Relaxed structures from a DFT study of Al on B's site in BAs (F-43m)

They can include metastable forms and reference structures, such as a clean host or a free molecule. Learned potentials proposed many of the starting structures, and made any amorphous part.

A periodic cell (AlAs27B26), relaxed in r2SCAN:
54
Lattice="-7.1767 0 7.1767 0 7.1767 7.1767 -7.1767 7.1767 0" pbc="T T T"
B -4.786 2.392 2.396
B -7.178 4.761 2.42
B -2.39 4.787 2.396
B -9.592 7.176 2.421
B -4.759 7.18 2.422
B -7.175 9.594 2.421
As -3.588 3.589 3.586
As -5.981 5.982 3.585
As -8.372 8.373 3.586
B -9.566 4.788 4.791
B -4.785 4.786 4.789
B -7.176 7.178 4.787
B -9.568 9.569 4.79
B -4.787 9.568 4.791
As -5.981 3.589 5.98
As -8.37 5.984 5.98
As -3.587 5.982 5.98
As -10.765 8.373 5.98
As -5.983 8.371 5.981
As -8.371 10.767 5.98
B -9.591 2.418 7.175
B -7.176 4.785 7.18
B -9.569 7.178 7.181
B -4.784 7.177 7.181
B -11.933 9.598 7.186
B -7.176 9.571 7.181
B -9.596 11.934 7.187
As -8.371 3.589 8.37
As -10.766 5.982 8.37
As -5.982 5.982 8.37
As -8.371 8.372 8.369
As -3.586 8.373 8.37
As -10.765 10.766 8.361
As -5.981 10.768 8.37
As -13.05 8.482 8.479
As -8.477 13.052 8.477
B -4.785 4.788 9.571
B -7.176 7.178 9.572
B -9.566 9.568 9.571
As -8.37 5.983 10.765
As -10.765 8.366 10.763
As -5.982 8.372 10.765
As -13.165 10.766 10.762
As -8.363 10.766 10.763
As -10.763 13.168 10.763
B -9.596 7.187 11.938
B -7.185 9.597 11.94
B -14.344 11.935 11.939
B -11.933 14.346 11.938
As -8.485 8.487 13.042
As -13.043 13.045 13.042
As -10.764 10.766 13.162
Al -7.175 7.178 14.346
B -11.937 11.938 14.351

A periodic cell (AlAs64B63), relaxed in r2SCAN:
128
Lattice="-9.5689 0 9.5689 0 9.5689 9.5689 -9.5689 9.5689 0" pbc="T T T"
Al 0 0 0
B -4.785 4.785 0
B -4.785 2.393 2.391
B -2.392 4.785 2.392
B -4.784 7.177 2.392
As -3.588 3.588 3.588
As -5.981 5.98 3.588
As -8.374 8.374 3.592
As -10.763 10.764 3.592
B -4.785 0.001 4.785
B -7.177 2.392 4.783
B -2.391 2.392 4.785
B -9.568 4.785 4.784
B -4.785 4.785 4.785
B 0 4.785 4.785
B -11.962 7.176 4.787
B -7.177 7.177 4.785
B -9.569 9.569 4.789
B -4.784 9.568 4.785
B -7.176 11.962 4.786
As -5.98 3.588 5.981
As -8.372 5.98 5.98
As -3.588 5.981 5.981
As -10.766 8.372 5.982
As -5.98 8.372 5.98
As -13.158 10.766 5.979
As -8.372 10.766 5.982
As -10.765 13.158 5.98
B -4.783 2.392 7.177
B -11.962 4.786 7.176
B -7.177 4.786 7.177
B -14.351 7.176 7.176
B -9.568 7.176 7.176
B -4.785 7.177 7.177
B -11.962 9.57 7.176
B -7.176 9.568 7.176
B -9.57 11.962 7.176
B -4.786 11.962 7.176
B -11.96 14.353 7.177
B -7.176 14.351 7.176
As -8.374 3.593 8.374
As -10.765 5.982 8.372
As -5.98 5.98 8.372
As -13.155 8.372 8.372
As -8.373 8.372 8.372
As -3.592 8.374 8.374
As -15.546 10.764 8.374
As -10.765 10.765 8.373
As -5.983 10.765 8.372
As -13.157 13.158 8.372
As -8.372 13.156 8.372
As -10.764 15.547 8.374
B -9.569 4.789 9.569
B -4.784 4.785 9.568
B -11.961 7.176 9.57
B -7.176 7.177 9.568
B -14.35 9.569 9.569
B -9.569 9.569 9.569
B -4.789 9.569 9.569
B -16.706 12.001 9.574
B -11.961 11.962 9.568
B -7.177 11.962 9.57
B -9.569 14.351 9.569
B -12.002 16.707 9.574
As -10.763 3.593 10.763
As -13.158 5.98 10.766
As -8.372 5.982 10.766
As -15.546 8.374 10.764
As -10.765 8.373 10.765
As -5.982 8.372 10.766
As -13.155 10.765 10.765
As -8.373 10.765 10.765
As -3.592 10.763 10.764
As -15.528 13.179 10.761
As -10.765 13.156 10.765
As -5.98 13.158 10.765
As -13.179 15.528 10.762
As -8.374 15.548 10.764
As -17.816 10.891 10.891
As -10.893 17.814 10.893
B -7.176 4.787 11.962
B -9.57 7.177 11.961
B -4.787 7.176 11.962
B -16.706 9.575 12.001
B -11.961 9.568 11.961
B -7.176 9.57 11.961
B -19.132 12.001 12.001
B -14.351 11.962 11.961
B -9.568 11.962 11.961
B -11.962 14.351 11.962
B -7.178 14.353 11.96
B -9.575 16.707 12.002
B -12.001 19.133 12.002
As -10.765 5.98 13.158
As -13.158 8.372 13.157
As -8.372 8.372 13.155
As -15.527 10.761 13.178
As -10.765 10.766 13.155
As -5.979 10.766 13.157
As -17.945 13.179 13.179
As -13.157 13.156 13.156
As -8.372 13.158 13.157
As -15.55 15.55 13.156
As -10.763 15.528 13.179
As -13.179 17.945 13.179
B -9.569 9.569 14.349
B -11.961 7.177 14.352
B -7.175 7.176 14.351
B -11.962 11.963 14.351
B -14.353 14.353 14.354
As -10.764 8.374 15.545
As -13.178 10.762 15.528
As -8.374 10.764 15.545
As -10.761 13.178 15.528
As -17.944 15.529 15.528
As -15.529 17.946 15.529
As -15.55 13.155 15.55
As -13.156 15.55 15.551
B -12.001 9.574 16.706
B -9.574 12.001 16.707
B -19.133 16.707 16.706
B -16.706 19.134 16.706
As -10.89 10.89 17.816
As -17.815 17.816 17.814
As -13.178 13.178 17.946
As -15.528 15.528 17.944
B -12 12.001 19.133
B -16.706 16.707 19.132

A periodic cell (AlAs27B26), relaxed in HSE06:
54
Lattice="-7.1767 0 7.1767 0 7.1767 7.1767 -7.1767 7.1767 0" pbc="T T T"
B -4.759 4.759 0.002
B -4.785 2.392 2.396
B -7.175 4.759 2.423
B -2.39 4.787 2.396
B -9.594 7.178 2.424
B -4.758 7.177 2.424
B -7.177 9.596 2.423
As -3.588 3.59 3.586
As -5.982 5.984 3.588
As -8.37 8.372 3.588
B -7.182 2.421 4.762
B -9.567 4.787 4.789
B -4.784 4.787 4.79
B -11.933 7.171 4.761
B -7.176 7.178 4.791
B -9.568 9.569 4.79
B -4.785 9.569 4.789
As -5.982 3.591 5.98
As -8.372 5.982 5.979
As -3.587 5.983 5.98
As -10.765 8.372 5.98
As -5.98 8.374 5.979
As -8.37 10.765 5.98
B -9.593 2.42 7.178
B -7.176 4.788 7.181
B -9.567 7.178 7.181
B -4.785 7.178 7.181
B -11.933 9.599 7.185
B -7.176 9.567 7.181
B -9.595 11.933 7.185
As -8.37 3.591 8.368
As -10.764 5.984 8.369
As -5.98 5.982 8.37
As -8.372 8.373 8.37
As -3.588 8.372 8.369
As -10.764 10.766 8.358
As -5.982 10.765 8.368
As -13.041 8.491 8.489
As -8.487 13.041 8.489
B -4.784 4.786 9.572
B -7.176 7.178 9.57
B -9.568 9.569 9.572
As -8.37 5.984 10.762
As -10.764 8.364 10.762
As -5.982 8.372 10.762
As -13.166 10.767 10.762
As -8.363 10.765 10.762
As -10.765 13.168 10.762
B -9.596 7.185 11.937
B -14.347 11.934 11.938
As -8.497 8.499 13.032
As -13.032 13.033 13.032
As -10.764 10.766 13.161
Al -7.176 7.178 14.347

A periodic cell (AlAs27B26), relaxed in DD-RSH-CAM:
54
Lattice="-7.1767 0 7.1767 0 7.1767 7.1767 -7.1767 7.1767 0" pbc="T T T"
B -2.417 2.42 0.003
B -4.758 4.759 0.003
B -4.785 2.392 2.396
B -7.174 4.759 2.423
B -2.39 4.787 2.396
B -9.594 7.179 2.425
B -4.758 7.176 2.425
B -7.178 9.596 2.423
As -3.588 3.59 3.586
As -5.982 5.984 3.588
As -8.37 8.372 3.588
B -7.182 2.421 4.762
B -9.567 4.787 4.789
B -4.784 4.786 4.79
B -11.933 7.171 4.761
B -7.176 7.178 4.792
B -9.568 9.569 4.79
B -4.785 9.569 4.789
As -5.982 3.591 5.98
As -8.372 5.982 5.979
As -3.587 5.984 5.98
As -10.765 8.372 5.979
As -5.98 8.373 5.979
As -8.37 10.765 5.98
B -7.176 4.788 7.181
B -9.567 7.178 7.181
B -4.785 7.178 7.181
B -11.934 9.599 7.184
B -7.176 9.567 7.181
B -9.595 11.933 7.184
As -8.37 3.591 8.368
As -10.764 5.984 8.369
As -5.98 5.982 8.37
As -8.372 8.373 8.37
As -3.587 8.372 8.368
As -10.764 10.766 8.357
As -5.982 10.765 8.368
As -13.042 8.49 8.489
As -8.487 13.042 8.489
B -4.784 4.786 9.572
B -7.176 7.178 9.571
B -9.568 9.569 9.572
As -8.37 5.984 10.762
As -10.764 8.364 10.762
As -5.982 8.372 10.762
As -13.166 10.767 10.762
As -8.363 10.765 10.761
As -10.765 13.168 10.762
B -9.596 7.184 11.937
B -14.347 11.934 11.939
As -8.497 8.5 13.032
As -13.032 13.032 13.032
As -10.764 10.766 13.161
Al -7.176 7.178 14.347
